Relaxed structures: CsHf2Br9

The amount of Cl in CsHf2Br9 was varied, by putting it in place of one Br atom (site 1 of 5) in cells of 48 and 24 atoms. In each cell the atoms and the lattice relaxed.

CsHf2Br9 (P2/c), relaxed in r2SCAN+D3(BJ)-ATM:
{"group": "P2/c", "cell": {"a": 10.039, "b": 6.736, "c": 13.08, "beta": 112.8}, "sites": [["Br", "2f", 0.5, 0.4549, 0.75], ["Br", "4g", 0.1085, 0.3986, 0.1547], ["Br", "4g", 0.2052, 0.0799, 0.5548], ["Br", "4g", 0.2957, 0.4055, 0.9527], ["Br", "4g", 0.4128, 0.0918, 0.3436], ["Cs", "2e", 0, 0.0932, 0.75], ["Hf", "4g", 0.3248, 0.2466, 0.1322]]}

Cl substituting for Br (site 1 of 5) in CsHf2Br9 (P2/c), 2.78% Cl, relaxed in HSE06:
{"group": "C2", "cell": {"a": 21.212, "b": 14.512, "c": 13.259, "beta": 111.96}, "sites": [["Br", "2b", 0, 0.3797, 0.5], ["Br", "4c", 0.036, 0.315, 0.7906], ["Br", "4c", 0.0379, 0.8167, 0.7875], ["Br", "4c", 0.0535, 0.5901, 0.3119], ["Br", "4c", 0.054, 0.0891, 0.3148], ["Br", "4c", 0.0837, 0.1704, 0.5953], ["Br", "4c", 0.0839, 0.6661, 0.5946], ["Br", "4c", 0.1045, 0.9371, 0.083], ["Br", "4c", 0.1045, 0.4387, 0.0836], ["Br", "4c", 0.1436, 0.8141, 0.4178], ["Br", "4c", 0.1453, 0.3128, 0.4163], ["Br", "4c", 0.1661, 0.08, 0.9047], ["Br", "4c", 0.1665, 0.5802, 0.9045], ["Br", "4c", 0.1957, 0.1607, 0.1854], ["Br", "4c", 0.1962, 0.662, 0.1851], ["Br", "4c", 0.2141, 0.9359, 0.7093], ["Br", "4c", 0.2144, 0.4347, 0.7097], ["Br", "4c", 0.2499, 0.3708, 0.0003], ["Cl", "2b", 0, 0.8651, 0.5], ["Cs", "2a", 0, 0.1646, 0], ["Cs", "2a", 0, 0.6685, 0], ["Cs", "4c", 0.2496, 0.5868, 0.5], ["Hf", "4c", 0.0307, 0.7403, 0.3886], ["Hf", "4c", 0.0317, 0.2413, 0.3878], ["Hf", "4c", 0.2182, 0.0087, 0.112], ["Hf", "4c", 0.2183, 0.5096, 0.1121]]}

Cl substituting for Br (site 1 of 5) in CsHf2Br9 (P2/c), 2.78% Cl, relaxed in PBEsol:
{"group": "C2", "cell": {"a": 20.133, "b": 13.642, "c": 12.899, "beta": 112.09}, "sites": [["Br", "2b", 0, 0.393, 0.5], ["Br", "4c", 0.0443, 0.3245, 0.7975], ["Br", "4c", 0.0453, 0.8254, 0.7947], ["Br", "4c", 0.0513, 0.5855, 0.3047], ["Br", "4c", 0.0515, 0.0853, 0.3063], ["Br", "4c", 0.0892, 0.1703, 0.5947], ["Br", "4c", 0.0893, 0.6662, 0.5945], ["Br", "4c", 0.1013, 0.9291, 0.0923], ["Br", "4c", 0.1017, 0.4297, 0.093], ["Br", "4c", 0.147, 0.8223, 0.4087], ["Br", "4c", 0.1483, 0.3216, 0.4069], ["Br", "4c", 0.1607, 0.0805, 0.9051], ["Br", "4c", 0.1611, 0.5804, 0.9052], ["Br", "4c", 0.1983, 0.1652, 0.1936], ["Br", "4c", 0.1986, 0.6658, 0.1937], ["Br", "4c", 0.2056, 0.9266, 0.7023], ["Br", "4c", 0.2063, 0.4257, 0.7028], ["Br", "4c", 0.2499, 0.8577, 0.9996], ["Cl", "2b", 0, 0.8776, 0.5], ["Cs", "2a", 0, 0.1697, 0], ["Cs", "2a", 0, 0.6716, 0], ["Cs", "4c", 0.2499, 0.582, 0.5], ["Hf", "4c", 0.0291, 0.7448, 0.3844], ["Hf", "4c", 0.0297, 0.2461, 0.3834], ["Hf", "4c", 0.22, 0.0044, 0.1163], ["Hf", "4c", 0.2203, 0.5048, 0.1167]]}

Cl substituting for Br (site 1 of 5) in CsHf2Br9 (P2/c), 2.78% Cl, relaxed in r2SCAN:
{"group": "C2", "cell": {"a": 20.36, "b": 13.736, "c": 13.144, "beta": 112.15}, "sites": [["Br", "2b", 0, 0.3938, 0.5], ["Br", "4c", 0.0441, 0.3256, 0.7948], ["Br", "4c", 0.0449, 0.8274, 0.792], ["Br", "4c", 0.0504, 0.5881, 0.3058], ["Br", "4c", 0.0505, 0.0869, 0.3071], ["Br", "4c", 0.0888, 0.1715, 0.5931], ["Br", "4c", 0.089, 0.6688, 0.5931], ["Br", "4c", 0.1026, 0.928, 0.093], ["Br", "4c", 0.1029, 0.4285, 0.0938], ["Br", "4c", 0.1461, 0.824, 0.4084], ["Br", "4c", 0.1471, 0.3223, 0.4065], ["Br", "4c", 0.1612, 0.0789, 0.9069], ["Br", "4c", 0.1613, 0.5786, 0.9068], ["Br", "4c", 0.1995, 0.1631, 0.1933], ["Br", "4c", 0.1996, 0.6636, 0.1932], ["Br", "4c", 0.2055, 0.9251, 0.705], ["Br", "4c", 0.2062, 0.4242, 0.7054], ["Br", "4c", 0.2499, 0.8565, 0.9997], ["Cl", "2b", 0, 0.8795, 0.5], ["Cs", "2a", 0, 0.1717, 0], ["Cs", "2a", 0, 0.6735, 0], ["Cs", "4c", 0.2498, 0.5795, 0.4999], ["Hf", "4c", 0.0287, 0.7471, 0.3846], ["Hf", "4c", 0.0293, 0.2473, 0.3835], ["Hf", "4c", 0.2207, 0.0028, 0.1165], ["Hf", "4c", 0.2208, 0.5032, 0.1167]]}

Cl substituting for Br (site 1 of 5) in CsHf2Br9 (P2/c), 2.78% Cl, relaxed in r2SCAN+D3(BJ)-ATM:
{"group": "C2", "cell": {"a": 20.068, "b": 13.458, "c": 13.033, "beta": 112.4}, "sites": [["Br", "2b", 0, 0.3972, 0.5], ["Br", "4c", 0.0464, 0.3276, 0.7973], ["Br", "4c", 0.0471, 0.8297, 0.7949], ["Br", "4c", 0.0496, 0.5862, 0.304], ["Br", "4c", 0.0499, 0.0845, 0.305], ["Br", "4c", 0.0903, 0.1701, 0.5936], ["Br", "4c", 0.0907, 0.6687, 0.5937], ["Br", "4c", 0.1017, 0.9259, 0.0949], ["Br", "4c", 0.1019, 0.4262, 0.0956], ["Br", "4c", 0.1472, 0.8261, 0.4065], ["Br", "4c", 0.1482, 0.3242, 0.405], ["Br", "4c", 0.1596, 0.5795, 0.9064], ["Br", "4c", 0.1596, 0.0798, 0.9065], ["Br", "4c", 0.2002, 0.6657, 0.1955], ["Br", "4c", 0.2002, 0.1652, 0.1954], ["Br", "4c", 0.203, 0.9229, 0.7023], ["Br", "4c", 0.2037, 0.4221, 0.7027], ["Br", "4c", 0.25, 0.8527, 0.9997], ["Cl", "2b", 0, 0.8838, 0.5], ["Cs", "2a", 0, 0.1718, 0], ["Cs", "2a", 0, 0.6733, 0], ["Cs", "4c", 0.2497, 0.5792, 0.4998], ["Hf", "4c", 0.0282, 0.7484, 0.3833], ["Hf", "4c", 0.0287, 0.2478, 0.3822], ["Hf", "4c", 0.2213, 0.002, 0.1178], ["Hf", "4c", 0.2214, 0.5022, 0.1181]]}

Cl substituting for Br (site 1 of 5) in CsHf2Br9 (P2/c), 5.56% Cl, relaxed in HSE06:
24
Lattice="0 -7.2385 0 -10.5961 0 0.084 -5.0396 0 -12.2637" pbc="T T T"
Br -8.301 -2.78 -11.779
Br -13.809 -0.537 -11.396
Hf -12.968 -5.566 -10.502
Br -10.435 -6.595 -10.319
Br -4.641 -4.535 -10.211
Cs -6.429 -0.64 -9.177
Br -11.727 -3.558 -9.135
Br -8.217 -4.535 -8.142
Br -13.019 -6.595 -7.951
Hf -10.485 -5.566 -7.768
Br -9.645 -0.537 -6.873
Br -4.556 -2.78 -6.575
Br -11.013 -4.493 -5.569
Br -5.993 -6.73 -5.342
Hf -5.122 -1.669 -4.406
Br -2.607 -0.594 -4.218
Br -7.369 -2.743 -4.029
Cs -9.207 -6.698 -3.003
Cl -3.909 -3.481 -3.045
Br -11.044 -2.743 -1.977
Br -5.211 -0.594 -1.872
Hf -2.696 -1.669 -1.684
Br -1.825 -6.73 -0.748
Br -7.401 -4.493 -0.436

Cl substituting for Br (site 1 of 5) in CsHf2Br9 (P2/c), 5.56% Cl, relaxed in PBEsol:
24
Lattice="0 -6.8141 0 -10.0644 0 0.02 -4.8582 0 -11.9408" pbc="T T T"
Br -8.068 -2.739 -11.4
Br -13.174 -0.56 -11.25
Hf -12.362 -5.179 -10.329
Br -9.861 -6.214 -10.078
Br -4.571 -4.155 -10.056
Cs -6.16 -0.647 -8.951
Br -11.192 -3.175 -8.941
Br -12.522 -6.214 -7.803
Br -7.749 -4.155 -7.845
Hf -10.022 -5.179 -7.552
Br -9.21 -0.56 -6.631
Br -4.251 -2.739 -6.501
Br -10.624 -4.106 -5.388
Br -5.712 -6.279 -5.312
Hf -4.878 -1.637 -4.36
Br -7.134 -2.696 -4.067
Br -2.392 -0.564 -4.111
Cs -8.763 -6.242 -2.97
Cl -3.731 -3.449 -2.98
Br -10.391 -2.696 -1.874
Br -5.069 -0.564 -1.849
Hf -2.583 -1.637 -1.6
Br -1.749 -6.279 -0.649
Br -6.901 -4.106 -0.552

Cl substituting for Br (site 1 of 5) in CsHf2Br9 (P2/c), 5.56% Cl, relaxed in r2SCAN:
24
Lattice="0 -6.858 0 -10.1758 0 -0.0014 -4.9379 0 -12.1682" pbc="T T T"
Br -8.188 -2.778 -11.657
Br -13.317 -0.534 -11.482
Hf -12.508 -5.189 -10.547
Br -9.99 -6.231 -10.26
Br -4.62 -4.164 -10.263
Br -11.335 -3.178 -9.127
Cs -6.247 -0.672 -9.127
Br -12.681 -6.231 -7.994
Br -7.875 -4.164 -7.99
Hf -10.162 -5.189 -7.708
Br -9.353 -0.534 -6.773
Br -4.306 -2.778 -6.596
Br -10.775 -4.112 -5.54
Br -5.764 -6.348 -5.407
Hf -4.934 -1.672 -4.447
Br -7.204 -2.732 -4.159
Br -2.428 -0.595 -4.175
Cs -8.866 -6.246 -3.043
Cl -3.778 -3.491 -3.042
Br -10.529 -2.732 -1.928
Br -5.129 -0.595 -1.91
Hf -2.623 -1.672 -1.638
Br -1.793 -6.348 -0.678
Br -6.958 -4.112 -0.547

Cl substituting for Br (site 1 of 5) in CsHf2Br9 (P2/c), 5.56% Cl, relaxed in r2SCAN+D3(BJ)-ATM:
24
Lattice="0 -6.7174 0 -10.0294 0 -0.0356 -4.907 0 -12.0629" pbc="T T T"
Br -8.137 -2.75 -11.534
Br -13.163 -0.551 -11.438
Hf -12.356 -5.07 -10.5
Br -9.848 -6.115 -10.195
Br -4.614 -4.048 -10.199
Br -11.202 -3.061 -9.074
Cs -6.188 -0.653 -9.056
Br -12.556 -6.115 -7.953
Br -7.761 -4.048 -7.913
Hf -10.049 -5.07 -7.647
Br -9.242 -0.551 -6.71
Br -4.238 -2.75 -6.578
Br -10.679 -3.999 -5.487
Br -5.694 -6.188 -5.392
Hf -4.873 -1.653 -4.434
Br -7.146 -2.703 -4.162
Br -2.377 -0.575 -4.147
Cs -8.749 -6.114 -3.042
Cl -3.734 -3.475 -3.025
Br -10.352 -2.703 -1.923
Br -5.091 -0.575 -1.902
Hf -2.596 -1.653 -1.615
Br -1.775 -6.188 -0.657
Br -6.819 -3.999 -0.598
